Relaxed structures: Na8IrPtO8

A uniaxial stress strained Na8IrPtO8 along [110]. Positive strain is tensile. The atoms and the rest of the lattice relaxed, so that the only stress is the imposed one.

Na8IrPtO8 (P4/m), +1.2% uniaxial strain along [110], relaxed in PBEsol (VASP):
{"group": "P2/m", "cell": {"a": 7.142, "b": 4.668, "c": 7.174, "beta": 90.72}, "sites": [["Ir", "1h", 0.5, 0.5, 0.5], ["Na", "2m", 0.1956, 0, 0.4076], ["Na", "2m", 0.4077, 0, 0.8071], ["Na", "2n", 0.0919, 0.5, 0.7], ["Na", "2n", 0.2973, 0.5, 0.0923], ["O", "2m", 0.0873, 0, 0.7414], ["O", "2m", 0.261, 0, 0.089], ["O", "2n", 0.247, 0.5, 0.4177], ["O", "2n", 0.4197, 0.5, 0.7505], ["Pt", "1a", 0, 0, 0]]}

Na8IrPtO8 (P4/m), +2.4% uniaxial strain along [110], relaxed in PBEsol (VASP):
{"group": "P2/m", "cell": {"a": 7.156, "b": 4.654, "c": 7.246, "beta": 91.4}, "sites": [["Ir", "1h", 0.5, 0.5, 0.5], ["Na", "2m", 0.1968, 0, 0.4049], ["Na", "2m", 0.4064, 0, 0.809], ["Na", "2n", 0.0937, 0.5, 0.6987], ["Na", "2n", 0.2952, 0.5, 0.0957], ["O", "2m", 0.0857, 0, 0.7444], ["O", "2m", 0.2615, 0, 0.089], ["O", "2n", 0.2464, 0.5, 0.418], ["O", "2n", 0.4218, 0.5, 0.7474], ["Pt", "1a", 0, 0, 0]]}

Na8IrPtO8 (P4/m), +3.6% uniaxial strain along [110], relaxed in PBEsol (VASP):
{"group": "P2/m", "cell": {"a": 7.157, "b": 4.638, "c": 7.335, "beta": 92.03}, "sites": [["Ir", "1h", 0.5, 0.5, 0.5], ["Na", "2m", 0.1986, 0, 0.401], ["Na", "2m", 0.4051, 0, 0.811], ["Na", "2n", 0.0953, 0.5, 0.6968], ["Na", "2n", 0.2923, 0.5, 0.1], ["O", "2m", 0.0841, 0, 0.748], ["O", "2m", 0.2626, 0, 0.0887], ["O", "2n", 0.2451, 0.5, 0.4184], ["O", "2n", 0.4239, 0.5, 0.7437], ["Pt", "1a", 0, 0, 0]]}

Na8IrPtO8 (P4/m), +3.6% uniaxial strain along [110], other dimensions held, relaxed in PBEsol (VASP):
{"group": "P2/m", "cell": {"a": 7.247, "b": 4.683, "c": 7.247, "beta": 92.03}, "sites": [["Ir", "1h", 0.5, 0.5, 0.5], ["Na", "2m", 0.1968, 0, 0.4036], ["Na", "2m", 0.4038, 0, 0.8097], ["Na", "2n", 0.097, 0.5, 0.6984], ["Na", "2n", 0.2943, 0.5, 0.0972], ["O", "2m", 0.0843, 0, 0.7446], ["O", "2m", 0.2594, 0, 0.0891], ["O", "2n", 0.2488, 0.5, 0.4179], ["O", "2n", 0.4239, 0.5, 0.7474], ["Pt", "1a", 0, 0, 0]]}
